Tetragonal W2CrReO12 from first principles

This crystal was modelled from WMoO6 (P4mm; itself made from WO3 by substitution) by replacing Mo by Re, then replacing 50% of the Re by Cr in an ordered pattern.

VASP relaxed the cell in PBE, with PBE PAW potentials (O, Cr_pv, W_sv, Re), a 520 eV cutoff, Gaussian smearing of 0.1 eV. A copy was also relaxed with the machine-learned potential PET-OMat-S.

Computing times, on virtual CPUs of a shared server
Method | k-points | One run
PBE (VASP) | 6×6×6 | 2.7 min on 8 CPUs
r2SCAN (VASP) | 6×6×6 | 7.5 min on 6 CPUs
PET-OMat-S | n/a | under 1 s on 1 CPU
One run is the wall time to compute the 16-atom cell from scratch, at fixed geometry with those k-points, plus any analysis of its bands, orbitals and charges, which differs between methods.

A machine-learned potential finds that this structure, once disturbed, distorts and gains at least 9 meV per atom. The density of states is a broadened average over interpolated bands, and can be 20% or more from the value at the Fermi level itself. The properties listed below are for a state with no moment on Cr.

Method | Formation energy (eV/atom) | Volume per atom (Å³) | Density of states within 0.4 eV of E_F (states/eV per atom)
PBE | −1.780 | 13.49 | 0.25
PET-OMat-S | n/a | 13.92 | n/a

It has no band gap in PBE, and the states at the Fermi level are mainly Cr d and O p.

At 0 K, local-orbital PBE in the program CP2K finds it unstable, with imaginary vibration at the zone centre (down to 260i cm⁻¹).

The crystal is tetragonal, I4/mmm (No. 139), with a = 7.543 Å, c = 7.586 Å. Its sites are O 4e (0, 0, 0.255), 4d (0, 1/2, 1/4), 8i (0, 0.242, 0), 8j (0, 0.249, 1/2); Cr 2a (0, 0, 0); Re 2b (0, 0, 1/2); W 4c (0, 1/2, 0).